Relaxed structures: MoB3

In MoB3, every Mo atom was replaced by Cr or Re. Each began in the structure of MoB3, and the atoms and the lattice relaxed within its symmetry.

MoB3 (R-3m), relaxed in r2SCAN (VASP):
{"group": "R-3m", "cell": {"a": 5.209, "c": 9.362}, "sites": [["B", "18f", 0, 0.3349, 0], ["Mo", "6c", 0, 0, 0.1648]]}

MoB3 (R-3m), relaxed in PBEsol (VASP):
{"group": "R-3m", "cell": {"a": 5.205, "c": 9.257}, "sites": [["B", "18f", 0, 0.3351, 0], ["Mo", "6c", 0, 0, 0.1649]]}

MoB3 (R-3m), relaxed in LDA (GPAW):
{"group": "R-3m", "cell": {"a": 5.162, "c": 9.197}, "sites": [["B", "18f", 0, 0.335, 0], ["Mo", "6c", 0, 0, 0.1648]]}

MoB3 (R-3m), relaxed in TM (VASP):
{"group": "R-3m", "cell": {"a": 5.201, "c": 9.294}, "sites": [["B", "18f", 0, 0.3354, 0], ["Mo", "6c", 0, 0, 0.1646]]}

MoB3 (R-3m), relaxed in rSCAN (VASP):
{"group": "R-3m", "cell": {"a": 5.199, "c": 9.372}, "sites": [["B", "18f", 0, 0.3349, 0], ["Mo", "6c", 0, 0, 0.1649]]}

MoB3 (R-3m), relaxed in HSE06 (VASP):
{"group": "R-3m", "cell": {"a": 5.192, "c": 9.278}, "sites": [["B", "18f", 0, 0.3347, 0], ["Mo", "6c", 0, 0, 0.1647]]}

CrB3 (R-3m), relaxed in r2SCAN (VASP):
{"group": "R-3m", "cell": {"a": 5.127, "c": 8.327}, "sites": [["B", "18f", 0, 0.3334, 0], ["Cr", "6c", 0, 0, 0.1632]]}

CrB3 (R-3m), relaxed in PBEsol (VASP):
{"group": "R-3m", "cell": {"a": 5.141, "c": 8.146}, "sites": [["B", "18f", 0, 0.3338, 0], ["Cr", "6c", 0, 0, 0.164]]}

CrB3 (R-3m), relaxed in LDA (GPAW):
{"group": "R-3m", "cell": {"a": 5.093, "c": 8.121}, "sites": [["B", "18f", 0, 0.3337, 0], ["Cr", "6c", 0, 0, 0.1637]]}

CrB3 (R-3m), relaxed in TM (VASP):
{"group": "R-3m", "cell": {"a": 5.128, "c": 8.214}, "sites": [["B", "18f", 0, 0.3341, 0], ["Cr", "6c", 0, 0, 0.1633]]}

CrB3 (R-3m), relaxed in rSCAN (VASP):
{"group": "R-3m", "cell": {"a": 5.117, "c": 8.332}, "sites": [["B", "18f", 0, 0.3334, 0], ["Cr", "6c", 0, 0, 0.1633]]}

ReB3 (R-3m), relaxed in PBEsol (VASP):
{"group": "R-3m", "cell": {"a": 5.175, "c": 9.339}, "sites": [["B", "18f", 0, 0.3291, 0], ["Re", "6c", 0, 0, 0.1839]]}

ReB3 (R-3m), relaxed in LDA (GPAW):
{"group": "R-3m", "cell": {"a": 5.126, "c": 9.262}, "sites": [["B", "18f", 0, 0.3293, 0], ["Re", "6c", 0, 0, 0.1839]]}

ReB3 (R-3m), relaxed in TM (VASP):
{"group": "R-3m", "cell": {"a": 5.158, "c": 9.356}, "sites": [["B", "18f", 0, 0.3294, 0], ["Re", "6c", 0, 0, 0.1828]]}

ReB3 (R-3m), relaxed in rSCAN (VASP):
{"group": "R-3m", "cell": {"a": 5.167, "c": 9.422}, "sites": [["B", "18f", 0, 0.3287, 0], ["Re", "6c", 0, 0, 0.1846]]}

CrB3 (R-3m), held on the lattice of MoB3, relaxed in r2SCAN (VASP):
{"group": "R-3m", "cell": {"a": 5.209, "c": 9.362}, "sites": [["B", "18f", 0, 0.3312, 0], ["Cr", "6c", 0, 0, 0.1623]]}

CrB3 (R-3m), held on the lattice of MoB3, relaxed in PBEsol (VASP):
{"group": "R-3m", "cell": {"a": 5.205, "c": 9.257}, "sites": [["B", "18f", 0, 0.3316, 0], ["Cr", "6c", 0, 0, 0.1625]]}

CrB3 (R-3m), held on the lattice of MoB3, relaxed in LDA (GPAW):
{"group": "R-3m", "cell": {"a": 5.162, "c": 9.196}, "sites": [["B", "18f", 0, 0.3316, 0], ["Cr", "6c", 0, 0, 0.1626]]}

CrB3 (R-3m), held on the lattice of MoB3, relaxed in TM (VASP):
{"group": "R-3m", "cell": {"a": 5.201, "c": 9.294}, "sites": [["B", "18f", 0, 0.3319, 0], ["Cr", "6c", 0, 0, 0.162]]}

CrB3 (R-3m), held on the lattice of MoB3, relaxed in rSCAN (VASP):
{"group": "R-3m", "cell": {"a": 5.199, "c": 9.372}, "sites": [["B", "18f", 0, 0.3311, 0], ["Cr", "6c", 0, 0, 0.1634]]}
